Relaxed structures: LiBr

One point defect at a time was put into LiBr: Li vacancy; Br-on-Li antisite; Br vacancy. The perfect cell has 54 atoms. Its lattice was held, and the atoms relaxed.

A neutral Li vacancy in LiBr (Fm-3m), 54-atom cell, relaxed in PBE (GPAW):
{"group": "Fm-3m", "cell": {"a": 16.54}, "sites": [["Br", "4b", 0, 0, 0.5], ["Br", "24e", 0, 0, 0.1716], ["Br", "32f", 0.1668, 0.1668, 0.1668], ["Br", "48i", 0, 0.167, 0.333], ["Li", "24e", 0, 0, 0.3329], ["Li", "32f", 0.1662, 0.1662, 0.3338], ["Li", "48h", 0, 0.1633, 0.1633]]}

A neutral Br-on-Li antisite in LiBr (Fm-3m), 54-atom cell, relaxed in PBE (GPAW):
{"group": "I4/mmm", "cell": {"a": 11.695, "c": 16.54}, "sites": [["Br", "2a", 0, 0, 0], ["Br", "2b", 0, 0, 0.5], ["Br", "4e", 0, 0, 0.1536], ["Br", "8h", 0.1941, 0.1941, 0], ["Br", "8j", 0, 0.331, 0.5], ["Br", "16m", 0.1609, 0.1609, 0.3256], ["Br", "16n", 0, 0.3339, 0.1652], ["Li", "4e", 0, 0, 0.3396], ["Li", "8h", 0.1586, 0.1586, 0.5], ["Li", "8i", 0, 0.331, 0], ["Li", "16m", 0.1772, 0.1772, 0.1604], ["Li", "16n", 0, 0.3339, 0.3343]]}

A neutral Br vacancy in LiBr (Fm-3m), 54-atom cell, spin-polarized, relaxed in PBE (GPAW):
{"group": "Fm-3m", "cell": {"a": 16.54}, "sites": [["Br", "24e", 0, 0, 0.1668], ["Br", "32f", 0.1667, 0.1667, 0.1667], ["Br", "48i", 0, 0.1657, 0.3343], ["Li", "4a", 0, 0, 0], ["Li", "24e", 0, 0, 0.336], ["Li", "32f", 0.1664, 0.1664, 0.3336], ["Li", "48h", 0, 0.1662, 0.1662]]}
